Relaxed structures: BaZrO3

A uniaxial stress strained BaZrO3 along [111]. Positive strain is tensile. The atoms and the rest of the lattice relaxed, so that the only stress is the imposed one.

BaZrO3 (Pm-3m), -1% uniaxial strain along [111], relaxed in PBE (VASP):
{"group": "R-3m", "cell": {"a": 6.006, "c": 7.264}, "sites": [["Ba", "3a", 0, 0, 0], ["O", "9e", 0, 0.5, 0], ["Zr", "3b", 0, 0, 0.5]]}

BaZrO3 (Pm-3m), -0.5% uniaxial strain along [111], relaxed in PBE (VASP):
{"group": "R-3m", "cell": {"a": 5.998, "c": 7.3}, "sites": [["Ba", "3a", 0, 0, 0], ["O", "9e", 0, 0.5, 0], ["Zr", "3b", 0, 0, 0.5]]}

BaZrO3 (Pm-3m), +0.5% uniaxial strain along [111], relaxed in PBE (VASP):
{"group": "R-3m", "cell": {"a": 5.983, "c": 7.374}, "sites": [["Ba", "3b", 0, 0, 0.5], ["O", "9d", 0, 0.5, 0.5], ["Zr", "3a", 0, 0, 0]]}

BaZrO3 (Pm-3m), +1% uniaxial strain along [111], relaxed in PBE (VASP):
{"group": "R-3m", "cell": {"a": 5.975, "c": 7.41}, "sites": [["Ba", "3b", 0, 0, 0.5], ["O", "9d", 0, 0.5, 0.5], ["Zr", "3a", 0, 0, 0]]}

BaZrO3 (Pm-3m), +1% uniaxial strain along [111], other dimensions held, relaxed in PBE (VASP):
{"group": "R-3m", "cell": {"a": 5.991, "c": 7.41}, "sites": [["Ba", "3b", 0, 0, 0.5], ["O", "9d", 0, 0.5, 0.5], ["Zr", "3a", 0, 0, 0]]}
